Relaxed structures: BaSrTl2I6

The amount of Te in BaSrTl2I6 was varied, by putting it in place of one I atom (site 1 of 2) in cells of 20 and 10 atoms. In each cell the atoms and the lattice relaxed.

BaSrTl2I6 (R3), relaxed in HISS:
{"group": "R3", "cell": {"a": 8.755, "c": 22.691}, "sites": [["Ba", "3a", 0, 0, 0.1999], ["I", "9b", 0.0486, 0.3485, 0.768], ["I", "9b", 0.0529, 0.6835, 0.27], ["Sr", "3a", 0, 0, 0.6973], ["Tl", "3a", 0, 0, 0.4952], ["Tl", "3a", 0, 0, 0.9978]]}

Te substituting for I (site 1 of 2) in BaSrTl2I6 (R3), 8.33% Te, spin-polarized, relaxed in r2SCAN:
20
Lattice="4.3307 7.4132 -0.0561 8.7133 -0.0303 -0.0632 0.1273 -4.9036 -15.2831" pbc="T T T"
I 9.963 -2.378 -13.901
I 6.225 0.018 -13.872
I 10.177 2.172 -13.775
Ba 4.371 -2.469 -12.322
Tl 8.748 -0.048 -11.389
I 7.024 -2.754 -10.066
I 7.175 2.787 -10.107
I 3.293 -0.085 -10.05
Sr 4.404 2.493 -8.357
Tl 4.431 -2.47 -7.705
I 5.801 0.363 -6.251
I 10.596 2.402 -6.266
I 5.612 4.764 -6.29
Ba 8.777 0.012 -4.598
Tl 4.412 2.618 -3.721
I 7.629 2.472 -2.432
Te 11.627 5.246 -2.316
I 2.738 -0.114 -2.241
Sr 8.743 4.965 -0.664
Tl 12.976 7.206 -0.358

Te substituting for I (site 1 of 2) in BaSrTl2I6 (R3), 8.33% Te, spin-polarized, relaxed in PBEsol:
20
Lattice="4.2712 7.3482 0.0143 8.4972 0.026 -0.01 0.0025 -4.9303 -14.8107" pbc="T T T"
I 9.562 -2.338 -13.333
I 6.077 0.087 -13.334
I 9.854 2.072 -13.301
Ba 4.216 -2.456 -12.048
Tl 8.5 -0.029 -10.947
I 6.775 -2.73 -9.772
I 3.226 -0.108 -9.774
I 7.043 2.805 -9.705
Sr 4.267 2.425 -8.071
Tl 4.27 -2.416 -7.473
I 10.226 2.369 -6.016
I 5.455 4.67 -6.033
I 5.46 0.352 -5.837
Ba 8.478 -0.02 -4.33
Tl 4.159 2.66 -3.617
I 7.216 2.414 -2.256
I 2.713 -0.007 -2.171
Te 11.607 5.061 -1.998
Sr 8.604 4.898 -0.684
Tl 4.244 7.208 -0.158

Te substituting for I (site 1 of 2) in BaSrTl2I6 (R3), 8.33% Te, spin-polarized, relaxed in HISS:
20
Lattice="4.3552 7.4477 -0.0625 8.7436 -0.0195 -0.0666 0.1281 -4.9125 -15.1975" pbc="T T T"
I 10.047 -2.311 -13.846
I 6.264 -0.024 -13.822
I 10.15 2.197 -13.713
Ba 4.394 -2.46 -12.239
Tl 8.773 -0.032 -11.344
I 7.03 -2.741 -9.986
I 3.303 -0.091 -9.969
I 7.224 2.833 -10.041
Sr 4.432 2.515 -8.333
Tl 8.797 4.98 -7.689
I 5.82 0.393 -6.219
I 10.689 2.451 -6.21
I 5.634 4.743 -6.225
Ba 8.83 0.04 -4.641
Tl 4.454 2.597 -3.664
I 7.721 2.466 -2.44
Te 11.635 5.348 -2.372
I 2.696 -0.159 -2.253
Sr 8.764 4.993 -0.69
Tl 13.021 7.293 -0.334

Te substituting for I (site 1 of 2) in BaSrTl2I6 (R3), 8.33% Te, spin-polarized, relaxed in HSE06:
20
Lattice="4.4286 7.6194 -0.0404 8.7454 0.0649 -0.0651 0.0766 -5.0414 -15.3437" pbc="T T T"
I 6.223 -0.13 -13.994
I 1.459 -2.189 -13.894
I 10.009 2.317 -13.899
Ba 4.446 -2.497 -12.247
Tl 8.797 0.04 -11.488
I 7.096 -2.733 -10.021
I 3.348 -0.046 -10.035
I 7.313 2.943 -10.05
Sr 4.514 2.546 -8.368
Tl 4.428 -2.468 -7.669
I 10.699 2.503 -6.32
I 5.836 0.401 -6.2
I 5.653 4.824 -6.248
Ba 8.888 0.108 -4.673
Tl 4.363 2.688 -3.74
I 7.723 2.548 -2.463
Te 11.541 5.575 -2.537
I 2.703 -0.223 -2.312
Sr 8.772 5.097 -0.68
Tl 8.601 0.06 -0.179

Te substituting for I (site 1 of 2) in BaSrTl2I6 (R3), 16.7% Te, relaxed in r2SCAN:
10
Lattice="4.2583 7.2753 -0.0665 8.5137 0.0016 -0.0266 -4.2345 -2.3731 -7.6479" pbc="T T T"
I 1.719 2.529 -6.239
I 5.665 4.648 -6.225
I 5.27 0.136 -6.096
Ba -0.07 0.016 -4.598
Tl 4.195 2.615 -3.787
I 7.291 2.423 -2.42
I 2.711 -0.086 -2.345
Te 3.024 5.062 -2.238
Sr 8.604 4.86 -0.703
Tl 4.268 7.14 -0.352

Te substituting for I (site 1 of 2) in BaSrTl2I6 (R3), 16.7% Te, relaxed in PBEsol:
10
Lattice="4.1935 7.16 -0.0586 8.3806 0.0036 -0.0282 -4.1669 -2.3438 -7.4435" pbc="T T T"
I 1.711 2.507 -6.061
I 5.619 4.531 -6.028
I 5.109 0.138 -5.864
Ba -0.079 0.001 -4.518
Tl 4.129 2.567 -3.699
I 7.158 2.359 -2.36
I 2.656 -0.075 -2.307
Te 3.02 4.969 -2.171
Sr 8.482 4.782 -0.708
Tl 4.22 7.069 -0.329

Te substituting for I (site 1 of 2) in BaSrTl2I6 (R3), 16.7% Te, relaxed in HSE06:
10
Lattice="4.2699 7.3022 -0.0691 8.5378 0.0012 -0.0118 -4.2597 -2.3712 -7.6485" pbc="T T T"
I 1.726 2.506 -6.252
I 5.612 4.674 -6.248
I 5.264 0.187 -6.062
Ba -0.08 0.018 -4.593
Tl 4.192 2.641 -3.781
I 2.705 -0.092 -2.35
I 7.314 2.421 -2.418
Te 3.078 5.092 -2.207
Sr 8.627 4.872 -0.729
Tl 4.299 7.179 -0.312
